Relaxed structures: TiPt3S8

In TiPt3S8, every Ti atom was replaced by Zr or Nb. Each began in the structure of TiPt3S8, and the atoms and the lattice relaxed within its symmetry.

TiPt3S8 (P-3m1), relaxed in rev-vdW-DF2 (VASP):
{"group": "P-3m1", "cell": {"a": 3.542, "c": 20.558}, "sites": [["Pt", "1a", 0, 0, 0], ["Pt", "2c", 0, 0, 0.2421], ["S", "2d", "1/3", "2/3", 0.0606], ["S", "2d", "1/3", "2/3", 0.3029], ["S", "2d", "1/3", "2/3", 0.5664], ["S", "2d", "1/3", "2/3", 0.8182], ["Ti", "1b", 0, 0, 0.5]]}

ZrPt3S8 (P-3m1), relaxed in r2SCAN+D3(BJ) (VASP):
{"group": "P-3m1", "cell": {"a": 3.575, "c": 21.084}, "sites": [["Pt", "1a", 0, 0, 0], ["Pt", "2c", 0, 0, 0.2373], ["S", "2d", "1/3", "2/3", 0.0573], ["S", "2d", "1/3", "2/3", 0.295], ["S", "2d", "1/3", "2/3", 0.5705], ["S", "2d", "1/3", "2/3", 0.8198], ["Zr", "1b", 0, 0, 0.5]]}

ZrPt3S8 (P-3m1), relaxed in rev-vdW-DF2 (VASP):
{"group": "P-3m1", "cell": {"a": 3.595, "c": 20.593}, "sites": [["Pt", "1a", 0, 0, 0], ["Pt", "2c", 0, 0, 0.2349], ["S", "2d", "1/3", "2/3", 0.059], ["S", "2d", "1/3", "2/3", 0.2943], ["S", "2d", "1/3", "2/3", 0.5725], ["S", "2d", "1/3", "2/3", 0.8238], ["Zr", "1b", 0, 0, 0.5]]}

NbPt3S8 (P-3m1), relaxed in r2SCAN+D3(BJ) (VASP):
{"group": "P-3m1", "cell": {"a": 3.507, "c": 21.428}, "sites": [["Nb", "1b", 0, 0, 0.5], ["Pt", "1a", 0, 0, 0], ["Pt", "2c", 0, 0, 0.243], ["S", "2d", "1/3", "2/3", 0.0582], ["S", "2d", "1/3", "2/3", 0.3014], ["S", "2d", "1/3", "2/3", 0.5684], ["S", "2d", "1/3", "2/3", 0.8151]]}

NbPt3S8 (P-3m1), relaxed in rev-vdW-DF2 (VASP):
{"group": "P-3m1", "cell": {"a": 3.527, "c": 20.95}, "sites": [["Nb", "1b", 0, 0, 0.5], ["Pt", "1a", 0, 0, 0], ["Pt", "2c", 0, 0, 0.241], ["S", "2d", "1/3", "2/3", 0.0599], ["S", "2d", "1/3", "2/3", 0.3011], ["S", "2d", "1/3", "2/3", 0.5704], ["S", "2d", "1/3", "2/3", 0.8186]]}

ZrPt3S8 (P-3m1), held on the lattice of TiPt3S8, relaxed in r2SCAN+D3(BJ) (VASP):
{"group": "P-3m1", "cell": {"a": 3.517, "c": 21.176}, "sites": [["Pt", "1a", 0, 0, 0], ["Pt", "2c", 0, 0, 0.239], ["S", "2d", "1/3", "2/3", 0.0584], ["S", "2d", "1/3", "2/3", 0.2978], ["S", "2d", "1/3", "2/3", 0.5713], ["S", "2d", "1/3", "2/3", 0.8192], ["Zr", "1b", 0, 0, 0.5]]}

ZrPt3S8 (P-3m1), held on the lattice of TiPt3S8, relaxed in rev-vdW-DF2 (VASP):
{"group": "P-3m1", "cell": {"a": 3.542, "c": 20.56}, "sites": [["Pt", "1a", 0, 0, 0], ["Pt", "2c", 0, 0, 0.2362], ["S", "2d", "1/3", "2/3", 0.0604], ["S", "2d", "1/3", "2/3", 0.297], ["S", "2d", "1/3", "2/3", 0.5737], ["S", "2d", "1/3", "2/3", 0.8237], ["Zr", "1b", 0, 0, 0.5]]}
